Crystal record: ScPdAg4 (F-43m)

This crystal was built from CaPdAg4 (F-43m) by replacing Ca by Sc.

The geometry is from r2SCAN (our DFT code, 500 eV cutoff) under symmetry constraints. Values from the hybrid HSE06 (our DFT code) follow a separate relaxation.

Computing times, on virtual CPUs of a shared AMD EPYC server
Method | k-points | One run
r2SCAN (our DFT code) | 9×9×9 | 55 s on 1 CPU
r2SCAN+SOC (our DFT code) | 9×9×9 | 95 s on 1 CPU
HSE06 (our DFT code) | 7×7×7 | 57 s on 6 CPUs
One run is the wall time to compute the 6-atom cell from scratch, at fixed geometry with those k-points, plus any analysis of its bands, orbitals and charges, which differs between methods.

A machine-learned potential finds that this structure, once disturbed, distorts and gains at least 129 meV per atom. The plasma energy is the unscreened one, from the bands' slopes on the Fermi surface, which was sampled on a fine grid of its own, and not on the k-mesh. It is not the plasmon's energy, which is shifted by transitions between bands. Among metals that have been measured, Drude fits to optical data mostly come within 10% of such values for simple and noble metals. They are up to about 40% lower for transition metals and their compounds, and lower still for strongly correlated ones. The product ρλ of resistivity and mean free path follows from the Fermi surface alone, which was sampled on a fine grid of its own, and not on the k-mesh. It assumes one mean free path λ for all electrons, and gives neither ρ nor λ by itself. The smaller it is, the less resistivity a thin film's or wire's surfaces add. As a guide to real films it is rough: among metals that have been measured, fits to resistivity against thickness match it for some, and are larger for most, at times tenfold. HSE06 tends to make a metal's bands too wide and its moments too large, so a GGA is often nearer to measurement.

The crystal is cubic (F-43m). Its primitive cell in JSON:
{"lattice_angstrom": [[0.0, 3.7829, 3.7829], [3.7829, 0.0, 3.7829], [3.7829, 3.7829, 0.0]], "species": ["Sc", "Pd", "Ag", "Ag", "Ag", "Ag"], "fractional": [[0.0, 0.0, 0.0], [0.75, 0.75, 0.75], [0.3753, 0.8742, 0.3753], [0.3753, 0.3753, 0.8742], [0.3753, 0.3753, 0.3753], [0.8742, 0.3753, 0.3753]]}

Property | Method and value
Formation energy (eV/atom) | r2SCAN gives −0.107, HSE06 gives −0.131
Volume per atom (Å³) | r2SCAN gives 18.05, HSE06 gives 18.37
Drude plasma energy (mean over directions), in eV | r2SCAN gives 4.76
Resistivity times mean free path, ρλ (mean over directions), in 10⁻¹⁶ Ω m² | r2SCAN gives 11.5

It has no band gap in r2SCAN, and the states at the Fermi level are mainly Sc d and Ag s. It has none in HSE06 either. VdW-DF2 in the program VASP disagrees on the volume per atom, giving 20.38 Å³. Local-orbital BLYP in the program SIESTA disagrees on the volume per atom, giving 19.87 Å³.

At 0 K, PBEsol in our DFT code finds it unstable, with imaginary vibration at the zone centre (down to 30i cm⁻¹).